Ge3Pb6C (R3m)

This crystal was built from Ge3Si6C (R3m; itself made from Si by substitution) by replacing Si by Pb.

Method
r2SCAN: meta-GGA DFT, gave the structure
HSE06: hybrid DFT, relaxed for itself
PBEsol: plane-wave DFT, relaxed for itself

Computing times, on virtual CPUs of a shared AMD EPYC server
Method | k-points | One run
r2SCAN | 8×8×8 | 3.7 min on 1 CPU
PBEsol | 8×8×8 | 2.4 min on 1 CPU
r2SCAN+SOC | 8×8×8 | 2.4 min on 4 CPUs
HSE06 | 8×8×8 | 1.7 min on 16 CPUs
One run is the wall time to compute the 10-atom cell from scratch, at fixed geometry with those k-points, plus any analysis of its bands, orbitals and charges, which differs between methods.

A machine-learned potential finds that this structure, once disturbed, distorts and gains at least 24 meV per atom. The formation energy's elemental references include diamond-cubic C. HSE06 tends to make a metal's bands too wide and its moments too large, so a GGA is often nearer to measurement. The density of states is a broadened average over interpolated bands, and can be 20% or more from the value at the Fermi level itself.

Structure
The crystal is trigonal (R3m). Its primitive cell in extended XYZ format, in Å:
10
Lattice="4.3855 0 0 -2.1927 -3.7979 0 0 2.5319 -18.7489" pbc="T T T"
C 0 0 -5.732
Pb 0 0 -3.491
Pb 2.193 -1.266 -1.911
Pb 0 -2.532 -6.317
Pb 2.193 1.266 -9.403
Pb 0 0 -13.913
Pb 2.193 1.266 -17.638
Ge 2.193 -1.266 -10.468
Ge 2.193 -1.266 -12.899
Ge 0 0 -16.659

Stability
At 0 K, r2SCAN finds no imaginary vibration at the zone centre, though the machine-learned potential PET-OMAD-S finds a vibration that is very soft or unstable. In r2SCAN it is unstable against its elements.

Properties
Method | Formation energy (eV/atom) | Volume per atom (Å³) | Density of states at E_F (states/eV per atom) | Highest phonon at Γ (cm⁻¹)
r2SCAN | 0.542 | 31.23 | 0.24 | 457
HSE06 | 0.624 | 31.04 | 0.22 | n/a
PBEsol | 0.620 | 30.72 | 0.25 | 452

It has no band gap in r2SCAN, and the states at the Fermi level are mainly Pb p and Ge p. It has none in HSE06 either.